Relaxed structures: BaMn2Ge2

In BaMn2Ge2, the spins of the Mn atoms were started parallel, alternating in sign from one plane of Mn to the next, or absent. The atoms, the lattice and the sizes of the moments relaxed in each state.

BaMn2Ge2 (I4/mmm), spins ferromagnetic, relaxed in PBEsol (GPAW):
{"group": "I4/mmm", "cell": {"a": 4.036, "c": 12.45}, "sites": [["Ba", "2a", 0, 0, 0], ["Ge", "4e", 0, 0, 0.354], ["Mn", "4d", 0, 0.5, 0.25]]}

BaMn2Ge2 (I4/mmm), spins ferromagnetic, relaxed in vdW-DF2 (VASP):
{"group": "I4/mmm", "cell": {"a": 4.184, "c": 13.296}, "sites": [["Ba", "2a", 0, 0, 0], ["Ge", "4e", 0, 0, 0.3506], ["Mn", "4d", 0, 0.5, 0.25]]}

BaMn2Ge2 (I4/mmm), spins alternating (001) planes, relaxed in PBEsol (GPAW):
{"group": "I4/mmm", "cell": {"a": 4.043, "c": 12.396}, "sites": [["Ba", "2a", 0, 0, 0], ["Ge", "4e", 0, 0, 0.3538], ["Mn", "4d", 0, 0.5, 0.25]]}

BaMn2Ge2 (I4/mmm), spins alternating (001) planes, relaxed in vdW-DF2 (VASP):
{"group": "I4/mmm", "cell": {"a": 4.195, "c": 13.168}, "sites": [["Ba", "2a", 0, 0, 0], ["Ge", "4e", 0, 0, 0.3505], ["Mn", "4d", 0, 0.5, 0.25]]}

BaMn2Ge2 (I4/mmm), spins alternating (001) planes, relaxed in r2SCAN (GPAW) (doubtful: it relaxed to a cell whose proportions differ from the given one's by over 8%):
{"group": "I4/mmm", "cell": {"a": 4.436, "c": 12.013}, "sites": [["Ba", "2a", 0, 0, 0], ["Ge", "4e", 0, 0, 0.3554], ["Mn", "4d", 0, 0.5, 0.25]]}

BaMn2Ge2 (I4/mmm), spins alternating (100) planes, relaxed in PBEsol (GPAW):
{"group": "I4/mmm", "cell": {"a": 4.16, "c": 11.871}, "sites": [["Ba", "2a", 0, 0, 0], ["Ge", "4e", 0, 0, 0.3587], ["Mn", "4d", 0, 0.5, 0.25]]}

BaMn2Ge2 (I4/mmm), spins alternating (100) planes, relaxed in vdW-DF2 (VASP):
{"group": "I4/mmm", "cell": {"a": 4.4, "c": 12.432}, "sites": [["Ba", "2a", 0, 0, 0], ["Ge", "4e", 0, 0, 0.3491], ["Mn", "4d", 0, 0.5, 0.25]]}

BaMn2Ge2 (I4/mmm), spins alternating (100) planes, relaxed in r2SCAN (GPAW):
{"group": "I4/mmm", "cell": {"a": 4.414, "c": 11.388}, "sites": [["Ba", "2a", 0, 0, 0], ["Ge", "4e", 0, 0, 0.3711], ["Mn", "4d", 0, 0.5, 0.25]]}

BaMn2Ge2 (started in I4/mmm), spins alternating (110) planes, relaxed in PBEsol (GPAW):
{"group": "Fmmm", "cell": {"a": 5.802, "b": 5.864, "c": 11.941}, "sites": [["Ba", "4a", 0, 0, 0], ["Ge", "8i", 0, 0, 0.3578], ["Mn", "8f", 0.25, 0.25, 0.25]]}

BaMn2Ge2 (started in I4/mmm), spins alternating (110) planes, relaxed in vdW-DF2 (VASP):
{"group": "Cmme", "cell": {"a": 6.321, "b": 12.424, "c": 6.135}, "sites": [["Ba", "4g", 0, 0.25, 0.7505], ["Ge", "8m", 0, 0.1021, 0.2511], ["Mn", "4a", 0.25, 0, 0], ["Mn", "4b", 0.25, 0, 0.5]]}

BaMn2Ge2 (I4/mmm), no spin, relaxed in PBEsol (GPAW):
{"group": "I4/mmm", "cell": {"a": 4.078, "c": 11.716}, "sites": [["Ba", "2a", 0, 0, 0], ["Ge", "4e", 0, 0, 0.3499], ["Mn", "4d", 0, 0.5, 0.25]]}

BaMn2Ge2 (I4/mmm), no spin, relaxed in vdW-DF2 (VASP):
{"group": "I4/mmm", "cell": {"a": 4.293, "c": 12.161}, "sites": [["Ba", "2a", 0, 0, 0], ["Ge", "4e", 0, 0, 0.341], ["Mn", "4d", 0, 0.5, 0.25]]}

BaMn2Ge2 (I4/mmm), no spin, relaxed in r2SCAN (GPAW):
{"group": "I4/mmm", "cell": {"a": 4.141, "c": 11.944}, "sites": [["Ba", "2a", 0, 0, 0], ["Ge", "4e", 0, 0, 0.3421], ["Mn", "4d", 0, 0.5, 0.25]]}
